Relaxed structures: Sc2GaAlN4

A uniaxial stress strained Sc2GaAlN4 along [010]. Positive strain is tensile. Indices refer to the conventional cell of the ordered crystal (Imm2). On the tetragonal axes of the simpler crystal in which Sc and Ga aren't told apart, [010] is of the type <110>. The atoms and the rest of the lattice relaxed, so that the only stress is the imposed one.

Sc2GaAlN4 (Imm2), +0.5% uniaxial strain along [010], relaxed in PBEsol (VASP):
{"group": "Imm2", "cell": {"a": 4.356, "b": 4.392, "c": 17.073}, "sites": [["Al", "2a", 0, 0, 0.2515], ["Al", "2a", 0, 0, 0.7517], ["Ga", "2a", 0, 0, 0.4975], ["Ga", "2b", 0, 0.5, 0.8731], ["N", "2a", 0, 0, 0.1305], ["N", "2a", 0, 0, 0.3718], ["N", "2a", 0, 0, 0.6305], ["N", "2a", 0, 0, 0.8686], ["N", "2b", 0, 0.5, 0.2495], ["N", "2b", 0, 0.5, 0.5005], ["N", "2b", 0, 0.5, 0.7556], ["N", "2b", 0, 0.5, 0.9949], ["Sc", "2a", 0, 0, 0.9969], ["Sc", "2b", 0, 0.5, 0.1263], ["Sc", "2b", 0, 0.5, 0.3719], ["Sc", "2b", 0, 0.5, 0.6291]]}

Sc2GaAlN4 (Imm2), +1% uniaxial strain along [010], relaxed in PBEsol (VASP):
{"group": "Imm2", "cell": {"a": 4.352, "b": 4.414, "c": 17.048}, "sites": [["Al", "2a", 0, 0, 0.2515], ["Al", "2a", 0, 0, 0.7517], ["Ga", "2a", 0, 0, 0.4976], ["Ga", "2b", 0, 0.5, 0.8732], ["N", "2a", 0, 0, 0.1305], ["N", "2a", 0, 0, 0.3719], ["N", "2a", 0, 0, 0.6304], ["N", "2a", 0, 0, 0.8686], ["N", "2b", 0, 0.5, 0.2495], ["N", "2b", 0, 0.5, 0.5005], ["N", "2b", 0, 0.5, 0.7556], ["N", "2b", 0, 0.5, 0.9948], ["Sc", "2a", 0, 0, 0.9969], ["Sc", "2b", 0, 0.5, 0.1262], ["Sc", "2b", 0, 0.5, 0.3719], ["Sc", "2b", 0, 0.5, 0.6292]]}

Sc2GaAlN4 (Imm2), +1.5% uniaxial strain along [010], relaxed in PBEsol (VASP):
{"group": "Imm2", "cell": {"a": 4.348, "b": 4.436, "c": 17.024}, "sites": [["Al", "2a", 0, 0, 0.2516], ["Al", "2a", 0, 0, 0.7516], ["Ga", "2a", 0, 0, 0.4976], ["Ga", "2b", 0, 0.5, 0.8732], ["N", "2a", 0, 0, 0.1306], ["N", "2a", 0, 0, 0.372], ["N", "2a", 0, 0, 0.6302], ["N", "2a", 0, 0, 0.8685], ["N", "2b", 0, 0.5, 0.2494], ["N", "2b", 0, 0.5, 0.5005], ["N", "2b", 0, 0.5, 0.7557], ["N", "2b", 0, 0.5, 0.9947], ["Sc", "2a", 0, 0, 0.9969], ["Sc", "2b", 0, 0.5, 0.1262], ["Sc", "2b", 0, 0.5, 0.3719], ["Sc", "2b", 0, 0.5, 0.6292]]}

Sc2GaAlN4 (Imm2), +1.5% uniaxial strain along [010], other dimensions held, relaxed in PBEsol (VASP):
{"group": "Imm2", "cell": {"a": 4.361, "b": 4.436, "c": 17.099}, "sites": [["Al", "2a", 0, 0, 0.2515], ["Al", "2a", 0, 0, 0.7517], ["Ga", "2a", 0, 0, 0.4974], ["Ga", "2b", 0, 0.5, 0.8731], ["N", "2a", 0, 0, 0.1306], ["N", "2a", 0, 0, 0.3718], ["N", "2a", 0, 0, 0.6305], ["N", "2a", 0, 0, 0.8686], ["N", "2b", 0, 0.5, 0.2495], ["N", "2b", 0, 0.5, 0.5005], ["N", "2b", 0, 0.5, 0.7557], ["N", "2b", 0, 0.5, 0.9947], ["Sc", "2a", 0, 0, 0.9969], ["Sc", "2b", 0, 0.5, 0.1264], ["Sc", "2b", 0, 0.5, 0.3718], ["Sc", "2b", 0, 0.5, 0.6292]]}
